Computed properties of K2Ag2Cd2Se3S (P1)

This crystal was derived from KAgCdSe2 (P2/c) by replacing 25% of the Se by S in an ordered pattern.

The DFT code relaxed the cell in r2SCAN, with the DFT code's soft PAW datasets, plane waves to 500 eV, Gaussian smearing of 0.02 eV. That geometry also served for the hybrid HSE06. A copy was also relaxed with PBEsol.

Computing times, on virtual CPUs of a shared AMD EPYC server
Method | k-points | One run
r2SCAN | 4×5×4 | 3.8 min on 1 CPU
PBEsol | 4×5×4 | 2.3 min on 1 CPU
HSE06 | 2×3×2 | 1.7 min on 1 CPU
One run is the wall time to compute the 10-atom cell from scratch, at fixed geometry with those k-points, plus any analysis of its bands, orbitals and charges, which differs between methods.

The formation energy's elemental references include the S8 molecule.

The crystal is triclinic (P1). Its primitive cell in JSON:
{"lattice_angstrom": [[7.3393, -0.0018, 0.0236], [-0.0014, 5.7013, -0.0431], [-1.8307, -0.0517, 6.8073]], "species": ["K", "K", "S", "Se", "Se", "Se", "Ag", "Ag", "Cd", "Cd"], "fractional": [[0.9987, 0.2875, 0.2368], [0.0099, 0.7158, 0.7581], [0.2684, 0.1882, 0.9439], [0.7373, 0.7987, 0.0603], [0.7443, 0.2001, 0.5679], [0.2525, 0.8056, 0.4311], [0.4947, 0.4907, 0.9965], [0.5, 0.5047, 0.5056], [0.4985, 0.0041, 0.2496], [0.4957, 0.0047, 0.7502]]}

Band gap (eV): r2SCAN gives 2.09, HSE06 gives 2.56, PBEsol gives 1.61
Formation energy (eV/atom): r2SCAN gives −0.795, PBEsol gives −0.623
Volume per atom (Å³): r2SCAN gives 28.51, PBEsol gives 27.36
Harmonic-mean electron mass (m_e): r2SCAN gives 0.349, PBEsol gives 0.323

In r2SCAN the gap is indirect.

At 0 K, r2SCAN finds a vibration that is very soft or unstable.